Monoclinic Mg2HgO3 from first principles

This crystal was modelled from Mg2ZnO3 (P2/m; itself made from MgO by substitution) by replacing Zn by Cd, then replacing Cd by Hg.

How was it computed?
VASP relaxed the cell in r2SCAN, with PBE PAW potentials (O, Mg, Hg), a 520 eV cutoff, Gaussian smearing of 0.1 eV. That geometry also served for the hybrid HSE06 (VASP). A copy was also relaxed with PBEsol (VASP) and the machine-learned potential MACE-MPA-0.

Computing times, on virtual CPUs of a shared Intel Xeon server
Method | k-points | One run
r2SCAN (VASP) | 6×10×4 | 4.3 min on 2 CPUs
PBEsol (VASP) | 6×10×4 | 3.4 min on 1 CPU
rSCAN (VASP) | 6×10×4 | 12 min on 1 CPU
r2SCAN-L (VASP) | 6×10×4 | 2.5 min on 2 CPUs
HSE06 (VASP) | 3×6×2 | 8.8 min on 8 CPUs
MACE-MPA-0 | n/a | under 1 s on 1 CPU
One run is the wall time to compute the 12-atom cell from scratch, at fixed geometry with those k-points, plus any analysis of its bands, orbitals and charges, which differs between methods.

A machine-learned potential finds that this structure, once disturbed, distorts and gains at least 7 meV per atom. Spin-orbit coupling is left out of the properties listed below, though the crystal holds Hg. Optical values are for the mean permittivity over polarisations, from direct transitions, broadened by 0.1 eV or more, and lack excitons, local fields and phonons. They have a k-mesh of their own (10×16×6), which can leave them a few per cent off. The onset of absorption is not the band gap. In tests on known crystals, it was typically 23% too low in PBEsol and 8% too low in r2SCAN. In tests on transparent crystals, the index at 589 nm was typically 11% too high in PBEsol and 6% too high in r2SCAN.

Where are the atoms?
Monoclinic, P2/m (No. 10), with a = 5.509 Å, b = 3.150 Å, c = 7.826 Å, β = 90.3°
O 2m (0.144, 0, 0.359), 2n (0.311, 1/2, 0.655), 1b (0, 1/2, 0), 1d (1/2, 0, 0)
Mg 2m (0.162, 0, 0.826), 1g (1/2, 0, 1/2), 1f (0, 1/2, 1/2)
Hg 2n (0.333, 1/2, 0.180)

What does the calculation predict?
Property | r2SCAN | HSE06 | PBEsol | MACE-MPA-0
Band gap (eV) | 0.10 | 0.93 | 0.00 | n/a
Formation energy (eV/atom) | −1.921 | n/a | −1.809 | −1.825
Volume per atom (Å³) | 11.32 | n/a | 11.30 | 11.64
Onset of strong absorption (10 per μm), in eV | 2.55 | n/a | n/a | n/a
Reflectance at 589 nm (%) | 18.3 | n/a | 20.1 | n/a
Refractive index at 589 nm | 2.46 | n/a | 2.55 | n/a

What is known of its stability?
At 0 K, MACE-MPA-0 finds it unstable, with imaginary vibration at the zone centre (down to 118i cm⁻¹).